Relaxed structures from a DFT study of interstitial P in BAs (F-43m)

They can include metastable forms and reference structures, such as a clean host or a free molecule. Learned potentials proposed many of the starting structures, and made any amorphous part.

A periodic cell (As27B27P, charge -3), relaxed in r2SCAN:
55
Lattice="-7.1767 0 7.1767 0 7.1767 7.1767 -7.1767 7.1767 0" pbc="T T T"
B -2.307 2.303 0.116
B -4.762 4.761 0.085
B -2.283 0.118 2.321
B -0.131 2.28 2.31
B -4.78 2.393 2.402
B -7.183 4.784 2.419
B -2.396 4.779 2.403
B -4.784 7.182 2.419
As -3.594 3.593 3.597
As -5.99 5.992 3.6
As -8.373 8.373 3.584
B -4.748 0.063 4.766
B -7.192 2.406 4.798
B -2.4 2.398 4.788
B -0.072 4.747 4.768
B -4.797 4.792 4.8
B -7.175 7.207 4.789
B -2.408 7.186 4.799
As -5.992 3.594 5.995
As -8.381 5.97 5.961
As -3.596 5.99 5.998
As -10.771 8.388 5.99
As -5.958 8.409 5.959
As -8.394 10.771 5.993
B -7.187 4.776 7.22
B -9.569 7.171 7.18
B -4.786 7.186 7.22
B -11.961 9.574 7.189
B -7.171 9.576 7.182
B -9.578 11.958 7.196
As -13.172 8.335 8.34
As -8.335 13.171 8.34
As -8.379 3.563 8.371
As -5.953 5.938 8.431
As -10.772 5.99 8.39
As -8.367 8.367 8.368
As -3.564 8.368 8.375
As -10.764 10.762 8.373
As -5.99 10.771 8.392
B -7.167 7.164 9.588
B -9.557 9.556 9.557
B -11.919 11.91 9.64
As -13.536 10.64 10.63
As -10.649 13.505 10.63
As -8.386 5.989 10.776
As -10.775 8.378 10.764
As -5.991 8.384 10.774
As -8.386 10.779 10.761
P -11.426 11.388 11.354
B -11.908 9.659 11.897
B -9.685 11.919 11.882
As -13.048 13.04 13.049
As -8.35 8.342 13.18
As -10.623 10.708 13.528
B -14.27 14.27 14.283

A periodic cell (As27B27P, charge -1), relaxed in r2SCAN:
55
Lattice="-7.1767 0 7.1767 0 7.1767 7.1767 -7.1767 7.1767 0" pbc="T T T"
B -2.381 4.729 2.354
B -4.751 7.063 2.517
B -7.275 9.628 2.674
As -3.59 3.572 3.568
As -6.013 5.934 3.58
As -8.427 8.333 3.638
B -4.78 4.809 4.74
B -7.2 7.133 4.8
B -2.44 7.106 4.77
B -9.579 9.544 4.783
B -4.792 9.548 4.826
B -7.207 11.967 4.834
As -5.981 3.638 5.851
As -10.746 8.322 5.887
As -8.39 5.927 5.982
As -3.606 5.946 5.972
As -5.999 8.343 5.987
As -8.398 10.751 5.989
B -4.775 2.362 6.888
B -0.08 7.049 6.994
B -7.165 4.734 7.165
B -9.596 7.147 7.16
B -4.801 7.14 7.179
B -7.2 9.542 7.179
B -2.397 9.507 7.174
B -9.584 11.941 7.203
B -4.799 11.943 7.179
P -6.444 1.504 7.279
As -10.828 10.69 8.32
As -8.372 13.154 8.339
As -8.315 3.484 8.37
As -5.997 5.941 8.361
As -10.791 5.968 8.369
As -8.4 8.339 8.358
As -3.603 8.342 8.363
As -5.995 10.741 8.363
As -12.786 8.754 9.18
B -7.198 11.94 9.549
B -7.204 7.137 9.557
B -9.614 9.518 9.554
B -4.796 9.545 9.564
B -11.997 11.908 9.567
B -9.574 14.331 9.561
As -6.002 8.339 10.738
As -8.41 10.73 10.705
As -10.777 13.108 10.719
As -8.397 5.936 10.751
As -10.742 8.305 10.821
As -13.206 10.827 10.887
B -4.794 7.123 11.918
B -7.217 9.544 11.908
B -9.583 11.92 11.945
As -8.477 8.304 13.053
As -13.168 13.105 13.123
As -10.762 10.736 13.173

A periodic cell (As27B27P, charge +1), relaxed in r2SCAN:
55
Lattice="-7.1767 0 7.1767 0 7.1767 7.1767 -7.1767 7.1767 0" pbc="T T T"
P -6.794 7.604 1.505
B -0.054 2.439 2.424
B -2.388 4.785 2.397
B -4.697 7.128 2.458
As -3.589 3.59 3.576
As -5.989 5.961 3.588
As -8.404 8.363 3.598
B -4.796 0.012 4.786
B -7.165 2.385 4.784
B -2.383 2.395 4.766
B -4.783 4.801 4.764
B -7.173 7.181 4.784
B -4.78 9.567 4.79
As -5.985 3.621 5.935
As -10.734 8.368 5.936
As -8.372 5.983 5.968
As -3.597 5.992 5.954
As -5.979 8.374 5.972
As -8.362 10.756 5.952
B -4.626 2.552 6.991
B -0.165 7.032 7.032
B -2.399 4.778 7.097
B -7.168 4.792 7.167
B -9.561 7.186 7.168
B -4.785 7.179 7.166
B -7.175 9.568 7.166
B -2.398 9.565 7.171
B -4.791 11.961 7.176
As -8.376 3.595 8.339
As -10.755 5.98 8.345
As -10.672 10.856 8.325
As -8.486 13.046 8.335
As -5.978 5.989 8.359
As -8.364 8.375 8.359
As -3.597 8.372 8.36
As -5.982 10.758 8.36
As -12.448 9.041 8.691
B -4.774 4.806 9.553
B -7.176 7.177 9.564
B -2.425 7.163 9.56
B -9.543 9.579 9.559
B -4.785 9.57 9.565
B -7.189 11.935 9.557
As -8.368 5.983 10.759
As -10.702 8.371 10.806
As -5.981 8.373 10.753
As -13.149 10.806 10.785
As -8.367 10.76 10.765
As -10.775 13.161 10.766
B -7.175 4.787 11.959
B -9.553 7.176 11.969
B -9.57 11.962 11.957
As -8.391 8.384 13.132
As -13.152 13.143 13.137
As -10.765 10.768 13.151

A periodic cell (As27B27P, atomic moments summing to 0.5 μB), relaxed in r2SCAN:
55
Lattice="-7.1767 0 7.1767 0 7.1767 7.1767 -7.1767 7.1767 0" pbc="T T T"
P -6.961 7.59 1.437
B -4.779 2.397 2.385
As -5.976 6.012 3.546
As -3.584 3.595 3.574
As -8.391 8.382 3.593
B -4.796 4.813 4.749
B -4.792 0.008 4.787
B -7.167 2.388 4.781
B -2.382 2.393 4.772
B -9.563 4.79 4.783
B -7.169 7.19 4.777
As -5.972 3.613 5.936
As -3.6 5.99 5.949
As -10.735 8.375 5.937
As -8.358 5.988 5.964
As -5.973 8.379 5.969
As -8.362 10.757 5.956
B -4.643 2.518 7.023
B -0.223 6.996 6.988
B -2.433 4.748 7.101
B -9.557 2.39 7.176
B -11.965 4.806 7.185
B -7.159 4.79 7.166
B -9.553 7.188 7.164
B -4.782 7.182 7.167
B -7.167 9.572 7.167
As -10.703 10.823 8.336
As -8.521 13.011 8.333
As -8.347 3.588 8.354
As -10.744 5.996 8.36
As -5.972 5.987 8.362
As -8.359 8.38 8.362
As -3.587 8.372 8.361
As -5.979 10.768 8.362
As -12.5 8.926 8.668
B -7.187 11.947 9.55
B -7.185 2.453 9.617
B -9.55 4.784 9.565
B -4.778 4.797 9.565
B -7.169 7.179 9.564
B -2.422 7.16 9.564
B -9.537 9.581 9.569
B -11.806 7.185 9.655
As -8.359 5.984 10.761
As -10.672 8.378 10.83
As -5.975 8.377 10.755
As -13.157 10.814 10.803
As -8.359 10.768 10.762
As -10.776 13.158 10.767
B -9.545 7.18 11.97
B -11.943 9.581 11.974
B -14.34 11.973 11.971
As -8.395 8.376 13.115
As -13.162 13.154 13.14
As -10.757 10.778 13.164

A periodic cell (As27B27P, charge +1), relaxed in r2SCAN:
55
Lattice="-7.1767 0 7.1767 0 7.1767 7.1767 -7.1767 7.1767 0" pbc="T T T"
B -2.506 4.827 2.396
B -4.805 7.163 2.422
P -0.971 2.856 3.11
As -3.691 3.572 3.605
As -6.021 5.969 3.579
As -8.701 8.06 3.761
B -0.016 4.734 4.739
B -4.84 4.783 4.805
B -7.205 7.132 4.802
B -2.408 7.152 4.786
B -4.748 9.543 4.806
B -2.543 2.346 4.884
As -6.022 8.379 5.949
As -6.007 3.566 5.984
As -8.4 5.951 6.01
As -3.614 5.967 5.973
As -10.863 8.344 6.037
As -8.404 10.728 5.971
B -2.447 9.522 7.148
B -4.803 2.385 7.186
B -7.165 4.773 7.188
B -2.403 4.766 7.158
B -9.612 7.162 7.197
B -4.827 7.171 7.15
B -0.045 7.173 7.188
B -7.214 9.549 7.174
B -4.833 11.95 7.176
As -8.557 3.691 8.219
As -13.112 8.328 8.321
As -10.84 5.987 8.365
As -5.987 5.981 8.375
As -8.398 8.353 8.369
As -3.643 8.355 8.361
As -6.023 10.747 8.36
As -10.758 10.756 8.354
As -8.4 13.135 8.358
B -4.688 4.854 9.533
B -2.491 7.092 9.517
B -13.775 9.684 9.525
B -7.206 7.161 9.569
B -4.842 9.549 9.569
B -9.581 9.557 9.57
B -7.209 11.947 9.565
As -8.4 5.967 10.748
As -10.764 8.354 10.762
As -6.018 8.352 10.764
As -8.392 10.752 10.764
As -12.886 10.906 10.793
As -10.779 13.152 10.768
B -4.829 7.161 11.974
B -7.204 9.553 11.967
B -9.585 11.941 11.969
As -8.398 8.355 13.15
As -10.788 10.755 13.165
As -13.202 13.147 13.151

A periodic cell (As27B27P, atomic moments summing to 0.6 μB), relaxed in r2SCAN:
55
Lattice="-7.1767 0 7.1767 0 7.1767 7.1767 -7.1767 7.1767 0" pbc="T T T"
B -4.762 2.382 2.406
B -7.11 4.799 2.413
B -9.537 7.175 2.384
B -7.191 9.557 2.41
As -3.567 3.584 3.593
As -5.926 5.988 3.606
As -8.368 8.361 3.597
B -7.134 2.379 4.819
B -9.542 4.764 4.798
B -4.746 4.775 4.808
B -11.911 7.14 4.771
B -7.153 7.17 4.794
B -2.385 7.179 4.804
B -9.553 9.569 4.796
B -4.775 9.569 4.803
B -7.185 11.965 4.82
As -5.979 3.593 5.965
As -8.363 5.979 5.979
As -3.552 5.972 5.994
As -10.746 8.354 5.965
As -5.951 8.357 5.99
As -8.316 10.747 5.951
B -4.903 2.278 7.048
B -2.155 4.902 7.038
B -7.12 0.024 7.133
B -9.553 2.386 7.184
B -11.938 4.779 7.184
B -7.172 4.779 7.181
B -9.557 7.176 7.188
B -4.754 7.154 7.2
B -7.143 9.561 7.181
As -8.366 3.585 8.377
As -10.75 5.978 8.376
As -5.987 5.978 8.374
As -13.199 8.318 8.352
As -8.349 8.369 8.363
As -3.566 8.366 8.377
As -5.952 10.76 8.378
As -8.22 13.271 8.351
As -11.471 10.27 8.7
P -9.71 11.405 8.672
B -9.554 4.787 9.58
B -11.937 7.181 9.572
B -7.17 7.18 9.586
B -9.443 9.572 9.608
B -4.955 4.796 9.685
As -10.737 13.107 10.729
As -8.367 5.983 10.779
As -10.736 8.371 10.779
As -5.952 8.358 10.775
As -8.272 10.751 10.838
As -13.244 10.768 10.859
As -13.122 13.15 13.146
As -8.356 8.373 13.157
As -10.747 10.758 13.163

A periodic cell (As27B27P, atomic moments summing to 0.5 μB), relaxed in r2SCAN:
55
Lattice="-7.1767 0 7.1767 0 7.1767 7.1767 -7.1767 7.1767 0" pbc="T T T"
B -7.172 4.782 2.411
B -2.391 4.762 2.399
B -9.551 7.159 2.413
As -5.817 6.005 3.471
As -8.325 8.488 3.489
As -3.59 3.564 3.587
P -8.1 6.139 4.512
B -6.864 7.454 4.517
B -4.773 4.789 4.785
B -2.392 7.156 4.788
B -4.822 9.512 4.79
B -9.542 9.552 4.785
B -7.177 11.942 4.79
As -5.995 3.595 5.96
As -3.583 5.963 5.986
As -10.745 8.342 5.959
As -5.963 8.363 5.999
As -8.372 10.748 5.985
As -8.717 5.625 6.418
B -4.775 2.386 7.145
B -4.791 7.14 7.185
B -7.188 9.542 7.181
B -2.401 9.525 7.186
B -9.563 11.946 7.188
B -4.801 11.929 7.182
B -7.173 14.337 7.18
B -7.152 4.695 7.268
B -9.633 7.19 7.257
As -13.137 8.37 8.341
As -8.364 3.531 8.395
As -10.787 5.968 8.384
As -5.988 5.955 8.377
As -3.591 8.333 8.375
As -8.375 8.351 8.374
As -10.766 10.746 8.366
As -5.992 10.742 8.373
As -8.367 13.143 8.374
B -7.141 2.429 9.52
B -11.887 7.193 9.508
B -7.178 7.156 9.574
B -9.579 9.53 9.569
B -4.787 9.543 9.571
B -11.978 11.933 9.57
As -8.373 5.96 10.765
As -10.76 8.355 10.759
As -5.983 8.354 10.767
As -13.159 10.75 10.761
As -8.394 10.708 10.759
As -10.793 13.113 10.761
B -7.186 9.548 11.967
B -9.709 11.799 11.981
B -11.962 14.324 11.963
As -8.374 8.349 13.156
As -10.856 10.649 13.163
As -13.16 13.137 13.158

A periodic cell (As27B27P, atomic moments summing to 0.5 μB), relaxed in r2SCAN:
55
Lattice="-7.1767 0 7.1767 0 7.1767 7.1767 -7.1767 7.1767 0" pbc="T T T"
B -2.398 4.744 2.39
B -4.811 7.163 2.402
P -0.829 2.678 3.49
As -3.647 3.562 3.594
As -6.012 5.966 3.578
As -8.764 7.946 3.869
B -0.025 4.749 4.763
B -4.816 4.774 4.786
B -7.204 7.086 4.824
B -2.406 7.159 4.777
B -2.578 2.351 4.918
As -6.037 8.389 5.922
As -5.999 3.579 5.973
As -8.392 5.945 5.999
As -3.611 5.975 5.969
As -8.427 10.751 6.012
As -10.891 8.343 6.061
B -7.172 4.828 7.123
B -4.812 7.212 7.135
B -4.836 2.375 7.206
B -2.421 4.779 7.189
B -9.608 7.154 7.192
B -0.033 7.174 7.186
B -7.215 9.556 7.174
B -4.813 11.948 7.173
As -8.358 3.666 8.238
As -5.986 6.011 8.335
As -10.792 5.95 8.378
As -13.163 8.353 8.357
As -8.401 8.355 8.364
As -3.607 8.381 8.353
As -6.011 10.749 8.358
As -10.781 10.757 8.36
As -8.397 13.143 8.363
B -6.884 2.659 9.282
B -4.728 4.861 9.514
B -2.489 7.096 9.512
B -7.199 7.165 9.561
B -9.59 9.558 9.563
B -4.822 9.553 9.566
B -7.203 11.946 9.563
As -8.389 5.963 10.75
As -12.989 10.899 10.705
As -10.778 8.356 10.754
As -6.009 8.357 10.756
As -8.395 10.751 10.756
As -10.798 13.142 10.752
B -11.97 9.57 11.928
B -4.831 7.161 11.972
B -7.196 9.559 11.957
B -9.59 11.944 11.958
As -8.389 8.359 13.144
As -10.786 10.751 13.148
As -13.19 13.15 13.155
B -9.566 9.563 14.337

A periodic cell (As64B64P, charge +1), relaxed in r2SCAN:
129
Lattice="-9.5689 0 9.5689 0 9.5689 9.5689 -9.5689 9.5689 0" pbc="T T T"
B -0.019 0.018 0.024
B -2.495 4.866 2.376
B -4.814 7.196 2.406
B -7.134 9.549 2.414
P -0.934 2.823 3.042
As -3.653 3.594 3.601
As -6.003 5.987 3.592
As -8.378 8.372 3.581
As -11.086 10.44 3.77
B -9.575 4.785 4.791
B -4.822 4.791 4.8
B -7.189 7.18 4.789
B -2.391 7.168 4.782
B -9.572 9.524 4.806
B -4.768 9.56 4.791
B -12.091 11.92 4.888
As -6.004 3.591 5.992
As -8.38 5.981 5.986
As -3.594 5.978 5.975
As -10.776 8.347 6.016
As -5.984 8.376 5.975
As -8.387 10.786 5.954
As -10.77 13.14 5.971
As -13.245 10.751 6.059
B -7.188 0.004 7.188
B -9.573 2.394 7.185
B -4.821 2.399 7.211
B -11.964 4.782 7.186
B -7.185 4.787 7.186
B -2.389 4.778 7.163
B -14.364 7.177 7.186
B -9.567 7.164 7.196
B -4.789 7.176 7.171
B -0.009 7.186 7.185
B -11.976 9.566 7.196
B -7.191 9.574 7.154
B -2.393 9.564 7.178
B -9.578 11.959 7.171
B -4.788 11.95 7.181
B -7.191 14.356 7.176
As -8.364 3.58 8.379
As -10.77 5.983 8.386
As -5.979 5.984 8.37
As -13.163 8.372 8.383
As -8.376 8.384 8.368
As -3.595 8.374 8.368
As -15.546 10.767 8.375
As -10.768 10.767 8.372
As -6.003 10.766 8.364
As -13.147 13.16 8.364
As -8.386 13.159 8.367
As -10.77 15.546 8.365
B -2.457 11.926 9.52
B -16.688 11.971 9.547
B -9.531 4.792 9.569
B -11.971 7.183 9.581
B -7.176 7.184 9.558
B -2.392 7.175 9.557
B -14.352 9.57 9.579
B -9.576 9.569 9.567
B -4.808 9.564 9.555
B -11.959 11.961 9.567
B -7.193 11.962 9.564
B -14.325 14.362 9.551
B -9.576 14.353 9.565
B -4.817 14.359 9.571
B -7.191 16.75 9.577
As -10.965 3.719 10.592
As -17.815 10.726 10.71
As -13.225 6.035 10.756
As -8.348 5.999 10.775
As -15.55 8.371 10.77
As -10.765 8.376 10.769
As -5.993 8.38 10.763
As -13.148 10.767 10.766
As -8.383 10.768 10.763
As -3.63 10.753 10.761
As -15.496 13.177 10.75
As -10.768 13.161 10.763
As -6.005 13.159 10.766
As -13.147 15.556 10.761
As -8.386 15.55 10.764
As -10.778 17.932 10.764
B -2.512 9.455 11.919
B -18.458 12.088 11.943
B -16.584 14.469 11.93
B -9.568 7.18 11.961
B -4.783 7.183 11.95
B -11.959 9.568 11.965
B -7.191 9.569 11.961
B -14.331 11.965 11.962
B -9.576 11.962 11.962
B -4.818 11.956 11.963
B -11.958 14.356 11.962
B -7.194 14.355 11.965
B -9.577 16.744 11.962
As -10.769 5.983 13.141
As -13.153 8.37 13.159
As -8.38 8.378 13.161
As -15.511 10.761 13.163
As -10.767 10.768 13.161
As -6.005 10.764 13.163
As -13.146 13.165 13.163
As -8.384 13.158 13.161
As -17.619 13.338 13.202
As -15.491 15.611 13.167
As -10.768 15.551 13.161
As -13.216 17.899 13.167
B -19.114 14.339 14.319
B -7.182 7.184 14.357
B -9.575 9.569 14.358
B -4.82 9.563 14.368
B -16.662 11.953 14.385
B -11.958 11.962 14.361
B -7.193 11.961 14.361
B -14.338 14.361 14.36
B -11.969 16.736 14.36
As -10.771 8.373 15.547
As -13.152 10.766 15.554
As -8.384 10.767 15.557
As -15.523 13.17 15.579
As -10.767 13.16 15.558
As -17.953 15.566 15.554
As -13.159 15.553 15.563
As -15.57 17.94 15.56
As -10.771 10.766 17.942
As -13.195 13.167 17.927
As -15.572 15.556 17.941
As -17.957 17.955 17.955

A periodic cell (As64B64P, charge -1), relaxed in r2SCAN:
129
Lattice="-9.5689 0 9.5689 0 9.5689 9.5689 -9.5689 9.5689 0" pbc="T T T"
B -2.372 0.017 2.389
B -4.771 2.394 2.38
B -7.174 4.793 2.38
B -9.56 7.196 2.382
B -7.088 9.442 2.623
B -9.673 12.048 2.73
As -3.575 3.588 3.58
As -5.981 5.99 3.581
As -8.38 8.32 3.657
As -10.83 10.756 3.695
B -4.776 4.787 4.758
B -7.178 7.161 4.807
B -9.582 9.553 4.83
B -4.734 9.55 4.846
B -11.999 11.963 4.83
B -7.162 11.974 4.844
B -0.027 4.859 4.871
As -5.971 3.598 5.944
As -8.376 5.998 5.953
As -3.589 5.978 5.971
As -10.778 8.359 6.006
As -5.972 8.361 5.998
As -13.163 10.769 5.981
As -8.373 10.764 6.006
As -10.784 13.171 6.009
B -4.763 2.394 7.132
B -7.158 4.853 7.085
B -2.409 4.789 7.195
B -9.572 7.164 7.183
B -4.783 7.165 7.184
B -11.976 9.568 7.186
B -7.173 9.562 7.188
B -9.577 11.965 7.188
B -7.177 14.37 7.191
As -8.357 3.685 8.202
As -15.5 10.746 8.258
As -10.763 5.959 8.376
As -5.98 5.973 8.359
As -13.17 8.364 8.376
As -8.373 8.362 8.376
As -3.585 8.371 8.355
As -10.775 10.767 8.377
As -5.974 10.762 8.377
As -13.177 13.156 8.372
As -8.377 13.165 8.377
As -10.766 15.563 8.367
B -7.146 2.422 9.222
B -9.539 4.758 9.548
B -14.34 4.786 9.57
B -4.813 4.765 9.575
B -16.752 7.192 9.561
B -11.963 7.164 9.563
B -7.175 7.164 9.564
B -2.375 7.202 9.572
B -14.374 9.58 9.554
B -9.574 9.564 9.565
B -4.777 9.561 9.564
B -11.977 11.961 9.566
B -7.175 11.964 9.565
B -9.575 14.364 9.566
P -8.76 1.539 9.737
As -15.639 13.075 10.725
As -13.165 15.553 10.74
As -10.715 17.994 10.737
As -10.689 3.511 10.777
As -13.147 5.975 10.774
As -8.375 5.967 10.755
As -15.581 8.402 10.774
As -10.771 8.364 10.759
As -5.978 8.365 10.755
As -13.173 10.761 10.758
As -8.373 10.763 10.757
As -3.579 10.76 10.754
As -10.773 13.16 10.754
As -5.976 13.159 10.76
As -8.374 15.561 10.756
As -17.581 11.108 11.704
B -11.934 4.757 11.938
B -14.361 7.188 11.945
B -9.576 7.162 11.949
B -11.971 9.563 11.947
B -7.175 9.564 11.949
B -9.574 11.963 11.947
B -11.975 14.36 11.942
B -7.212 4.758 11.963
B -4.782 7.17 11.952
B -14.383 11.933 11.953
As -8.377 8.361 13.136
As -10.775 10.763 13.138
As -5.973 10.766 13.135
As -13.182 13.155 13.122
As -8.372 13.162 13.137
As -15.556 15.53 13.132
As -10.773 15.561 13.13
As -13.147 17.941 13.137
As -10.771 5.973 13.155
As -13.162 8.372 13.157
As -15.461 10.729 13.273
As -17.974 13.265 13.315
B -11.966 7.169 14.33
B -7.179 7.162 14.33
B -9.575 9.562 14.324
B -4.774 9.571 14.332
B -11.983 11.966 14.319
B -7.172 11.963 14.326
B -14.361 14.347 14.345
B -9.572 14.37 14.32
B -11.962 16.745 14.347
As -10.774 8.363 15.518
As -13.157 10.771 15.542
As -8.376 10.763 15.508
As -10.783 13.168 15.494
As -13.16 15.544 15.538
As -15.539 17.924 15.504
As -15.538 13.168 15.583
As -17.945 15.573 15.568
B -9.569 7.171 16.717
B -7.163 9.546 16.679
B -12.013 9.551 16.67
B -9.592 11.976 16.662
B -11.961 14.346 16.733
B -14.357 16.742 16.733
B -14.339 11.963 16.759
As -10.852 10.735 17.808
As -17.929 17.897 17.862
As -13.138 13.151 17.953
As -15.541 15.556 17.952
B -9.616 9.497 18.896
B -11.939 11.93 19.126

A periodic cell (As64B64P, charge +1), relaxed in r2SCAN:
129
Lattice="-9.5689 0 9.5689 0 9.5689 9.5689 -9.5689 9.5689 0" pbc="T T T"
B -0.023 0.026 0.028
B -7.192 7.189 0.011
B -2.519 4.88 2.36
B -4.818 7.205 2.408
P -0.932 2.919 2.915
As -3.656 3.596 3.594
As -6.004 5.989 3.592
As -8.372 8.37 3.582
As -11.033 10.512 3.743
B -9.576 4.79 4.791
B -4.822 4.797 4.797
B -7.187 7.183 4.792
B -2.389 7.162 4.78
B -9.559 9.546 4.797
B -4.759 9.554 4.797
B -12.081 11.931 4.877
As -6.003 3.59 5.992
As -8.381 5.983 5.987
As -3.592 5.973 5.978
As -10.777 8.365 6
As -5.981 8.371 5.982
As -13.24 10.751 6.046
As -8.367 10.779 5.979
As -10.767 13.134 5.974
B -7.192 0.011 7.19
B -9.576 2.392 7.182
B -4.817 2.407 7.205
B -7.187 4.791 7.186
B -2.387 4.779 7.165
B -14.365 7.182 7.181
B -9.573 7.181 7.181
B -4.788 7.172 7.174
B -0.006 7.184 7.184
B -11.979 9.574 7.19
B -7.185 9.565 7.172
B -2.394 9.558 7.178
B -9.574 11.96 7.18
B -4.786 11.951 7.186
B -7.183 14.357 7.182
As -8.373 3.577 8.376
As -10.776 5.998 8.368
As -5.979 5.979 8.375
As -13.167 8.377 8.377
As -8.376 8.369 8.377
As -3.598 8.368 8.372
As -15.545 10.769 8.373
As -10.768 10.763 8.374
As -5.997 10.762 8.371
As -13.148 13.157 8.366
As -8.382 13.159 8.371
As -10.768 15.545 8.367
B -2.494 11.927 9.483
B -16.693 11.981 9.546
B -9.561 4.794 9.551
B -11.979 7.191 9.573
B -7.185 7.166 9.57
B -2.393 7.175 9.559
B -14.354 9.576 9.577
B -9.573 9.568 9.568
B -4.814 9.556 9.56
B -11.957 11.964 9.568
B -7.193 11.961 9.566
B -14.327 14.363 9.557
B -9.577 14.355 9.567
B -4.822 14.367 9.565
As -11.049 3.746 10.516
As -17.806 10.713 10.721
As -13.243 6.049 10.751
As -8.37 5.971 10.784
As -15.545 8.37 10.772
As -10.767 8.373 10.764
As -5.997 8.366 10.767
As -13.145 10.764 10.766
As -8.382 10.764 10.767
As -3.639 10.756 10.756
As -15.497 13.167 10.754
As -10.767 13.16 10.768
As -6.007 13.161 10.762
As -13.149 15.556 10.766
As -8.385 15.55 10.765
As -10.776 17.932 10.764
B -2.488 9.485 11.925
B -16.616 14.43 11.941
B -9.575 7.177 11.961
B -4.785 7.182 11.956
B -16.69 9.544 11.985
B -11.957 9.567 11.965
B -7.192 9.566 11.962
B -18.412 12.016 12.026
B -14.326 11.963 11.966
B -9.575 11.962 11.964
B -4.824 11.962 11.96
B -11.959 14.359 11.964
B -7.194 14.358 11.964
B -9.576 16.748 11.962
As -10.77 5.97 13.135
As -13.148 8.365 13.16
As -8.383 8.37 13.161
As -15.496 10.752 13.172
As -10.766 10.764 13.162
As -6.006 10.762 13.162
As -13.144 13.162 13.167
As -8.385 13.16 13.162
As -15.503 15.595 13.167
As -10.768 15.553 13.162
As -13.209 17.912 13.164
As -17.591 13.272 13.283
B -19.114 14.323 14.327
B -7.183 7.182 14.358
B -9.576 9.566 14.357
B -4.821 9.565 14.365
B -16.609 11.938 14.436
B -11.958 11.961 14.362
B -7.194 11.964 14.36
B -14.336 14.361 14.364
B -11.969 16.746 14.355
As -10.769 8.365 15.547
As -13.15 10.762 15.559
As -8.386 10.764 15.554
As -15.5 13.165 15.601
As -10.768 13.159 15.556
As -17.947 15.556 15.558
As -13.155 15.557 15.561
As -15.575 17.943 15.562
B -11.968 14.353 16.75
As -10.777 10.764 17.937
As -13.211 13.164 17.911
As -15.574 15.562 17.942
As -17.96 17.954 17.956

A periodic cell (As64B64P, atomic moments summing to 0.6 μB), relaxed in r2SCAN:
129
Lattice="-9.5689 0 9.5689 0 9.5689 9.5689 -9.5689 9.5689 0" pbc="T T T"
B -7.18 7.194 0.014
P -9.35 10.515 1.38
B -7.184 4.793 2.392
B -2.437 4.808 2.4
B -0.332 2.411 2.46
As -8.365 8.423 3.543
As -3.621 3.595 3.598
As -5.987 5.992 3.584
As -10.927 10.764 3.691
B -2.472 2.406 4.846
B -9.563 4.793 4.786
B -4.805 4.795 4.785
B -7.189 7.198 4.768
B -9.589 9.59 4.772
B -7.172 11.931 4.765
B -9.562 14.33 4.769
B -4.702 9.541 4.855
As -5.982 3.586 5.98
As -8.363 5.986 5.976
As -3.588 5.979 5.974
As -10.76 8.365 5.972
As -5.981 8.371 5.979
As -13.176 10.762 5.996
As -8.378 10.764 5.97
As -10.769 13.154 5.974
B -7.178 0.013 7.181
B -9.567 2.379 7.189
B -7.181 4.778 7.18
B -2.376 4.789 7.163
B -9.569 7.166 7.173
B -4.797 7.173 7.162
B -11.951 9.567 7.167
B -7.188 9.564 7.168
B -2.42 9.561 7.156
B -14.321 11.964 7.15
B -9.569 11.961 7.168
B -4.804 11.96 7.164
As -15.462 10.752 8.302
As -8.353 3.561 8.391
As -10.758 5.959 8.372
As -5.977 5.985 8.363
As -13.128 8.357 8.361
As -8.375 8.365 8.366
As -3.616 8.368 8.36
As -10.756 10.762 8.366
As -5.997 10.762 8.363
As -13.128 13.164 8.355
As -8.377 13.158 8.365
As -10.767 15.554 8.371
B -16.481 12.059 9.406
B -4.703 4.851 9.532
B -2.445 7.145 9.548
B -0.238 9.497 9.475
B -2.456 11.97 9.548
B -9.57 4.754 9.586
B -11.947 7.161 9.569
B -7.185 7.166 9.563
B -14.305 9.559 9.551
B -9.566 9.563 9.565
B -4.809 9.564 9.562
B -11.944 11.964 9.562
B -7.185 11.963 9.564
B -9.567 14.358 9.562
B -4.805 14.365 9.569
As -15.411 13.269 10.721
As -10.877 3.63 10.751
As -13.16 5.979 10.763
As -8.377 5.967 10.761
As -15.46 8.32 10.75
As -10.757 8.364 10.764
As -5.998 8.364 10.761
As -13.128 10.764 10.762
As -8.374 10.763 10.762
As -3.629 10.763 10.763
As -10.754 13.161 10.762
As -5.996 13.162 10.763
As -13.147 15.561 10.766
As -8.377 15.557 10.76
As -10.883 17.866 10.758
As -16.952 11.163 11.088
B -7.178 4.762 11.928
B -9.574 16.763 11.937
B -14.315 7.151 11.964
B -9.568 7.164 11.96
B -4.814 7.157 11.958
B -2.47 9.549 11.98
B -11.944 9.563 11.964
B -7.186 9.563 11.961
B -14.292 11.975 11.972
B -9.564 11.962 11.961
B -4.809 11.964 11.965
B -11.944 14.365 11.959
B -16.455 9.466 12.059
As -17.972 13.083 13.091
As -10.761 5.964 13.154
As -13.127 8.36 13.165
As -8.376 8.362 13.157
As -10.754 10.764 13.16
As -5.997 10.762 13.161
As -13.12 13.167 13.169
As -8.374 13.161 13.157
As -15.573 15.525 13.155
As -10.755 15.564 13.156
As -13.207 17.918 13.168
As -15.402 10.733 13.269
B -14.356 14.345 14.347
B -11.97 16.745 14.349
B -11.943 7.163 14.353
B -9.566 9.563 14.355
B -4.809 9.567 14.366
B -11.94 11.959 14.368
B -7.184 11.963 14.356
B -16.756 16.733 14.356
As -15.567 13.152 15.532
As -17.953 15.542 15.55
As -13.161 15.543 15.546
As -10.763 8.371 15.553
As -13.139 10.766 15.568
As -8.377 10.763 15.551
As -10.752 13.161 15.558
As -15.566 17.93 15.557
B -11.968 14.346 16.745
B -16.749 14.355 16.74
B -14.352 16.743 16.744
B -19.13 16.76 16.76
As -10.856 10.778 17.884
As -13.198 13.168 17.927
As -15.564 15.562 17.938
As -17.952 17.982 17.975
